Relaxed structures: NbWMoC3

Films of NbWMoC3 with (010) faces were cut to different thicknesses. Each has the bulk's composition, and bare surfaces. Indices refer to the conventional cell of the ordered crystal (Amm2). The in-plane lattice was held at the bulk's, and all atoms relaxed.

The (010) surface of NbWMoC3 (Amm2), 4.4 Å film, relaxed in PBE (GPAW):
18
Lattice="15.3807 0 0 0 2.8464 0 0 0 15.9634" pbc="T T F"
Mo 2.607 0 6.596
Nb 12.951 0 6.552
W 7.879 0 6.66
C 4.029 1.423 6.68
C 9.349 1.423 6.674
C 14.473 1.423 6.662
Nb 5.077 0 7.982
Mo 10.318 0 7.982
W 15.369 0 7.982
C 1.662 1.423 7.982
C 6.836 1.423 7.982
C 11.973 1.423 7.982
W 7.879 0 9.303
C 4.029 1.423 9.283
C 9.349 1.423 9.289
C 14.473 1.423 9.301
Mo 2.607 0 9.368
Nb 12.951 0 9.411

The (010) surface of NbWMoC3 (Amm2), 5.9 Å film, relaxed in PBE (GPAW):
24
Lattice="15.3807 0 0 0 2.8464 0 0 0 17.4451" pbc="T T F"
W 7.946 0 6.538
Mo 2.532 0 6.591
C 3.947 1.423 6.625
Nb 12.973 0 6.688
C 9.389 1.423 6.671
C 14.464 1.423 6.845
Nb 5.106 0 7.815
C 6.889 1.423 7.787
Mo 10.292 0 8.023
C 1.668 1.423 8
W 0.003 0 8.119
C 11.949 1.423 8.07
W 7.693 0 9.326
Mo 2.602 0 9.423
C 4.259 1.423 9.375
C 9.358 1.423 9.445
Nb 12.796 0 9.63
C 14.58 1.423 9.658
C 6.774 1.423 10.6
Nb 5.282 0 10.757
C 1.698 1.423 10.774
C 11.637 1.423 10.82
W 0.255 0 10.907
Mo 10.223 0 10.854

The (010) surface of NbWMoC3 (Amm2), 7.4 Å film, relaxed in PBE (GPAW):
30
Lattice="15.3807 0 0 0 2.8464 0 0 0 18.9268" pbc="T T F"
Nb 12.972 0 6.537
Mo 2.596 0 6.599
W 7.871 0 6.653
C 4 1.423 6.72
C 9.309 1.423 6.715
C 14.469 1.423 6.716
C 11.938 1.423 7.921
W 0.014 0 8.002
Nb 5.101 0 7.958
Mo 10.277 0 8.002
C 1.693 1.423 7.983
C 6.884 1.423 7.958
Mo 2.552 0 9.463
W 7.727 0 9.463
Nb 12.818 0 9.463
C 4.235 1.423 9.463
C 9.426 1.423 9.463
C 14.579 1.423 9.463
W 0.014 0 10.925
Mo 10.277 0 10.925
C 1.693 1.423 10.944
Nb 5.101 0 10.968
C 6.884 1.423 10.969
C 11.938 1.423 11.005
C 4 1.423 12.207
C 9.309 1.423 12.211
C 14.469 1.423 12.21
Mo 2.596 0 12.327
W 7.871 0 12.274
Nb 12.972 0 12.39

The (010) surface of NbWMoC3 (Amm2), 8.9 Å film, relaxed in PBE (GPAW):
36
Lattice="15.3807 0 0 0 2.8464 0 0 0 20.4085" pbc="T T F"
Mo 2.563 0 6.602
W 7.883 0 6.617
Nb 12.995 0 6.571
C 3.97 1.423 6.685
C 9.322 1.423 6.716
C 14.485 1.423 6.776
Nb 5.088 0 7.897
C 6.885 1.423 7.905
C 11.944 1.423 7.934
Mo 10.285 0 8.001
C 1.683 1.423 8.008
W 0.006 0 8.063
W 7.729 0 9.425
C 4.233 1.423 9.414
Mo 2.555 0 9.471
Nb 12.811 0 9.507
C 9.42 1.423 9.462
C 14.57 1.423 9.537
Nb 5.121 0 10.902
Mo 10.246 0 10.937
C 1.73 1.423 10.947
C 6.88 1.423 10.872
W 0.039 0 10.983
C 11.923 1.423 10.994
W 7.697 0 12.345
Mo 2.595 0 12.407
C 9.373 1.423 12.4
Nb 12.779 0 12.512
C 4.254 1.423 12.475
C 14.575 1.423 12.504
C 6.794 1.423 13.633
C 1.631 1.423 13.693
C 11.661 1.423 13.724
W 0.192 0 13.791
Nb 5.304 0 13.837
Mo 10.253 0 13.807
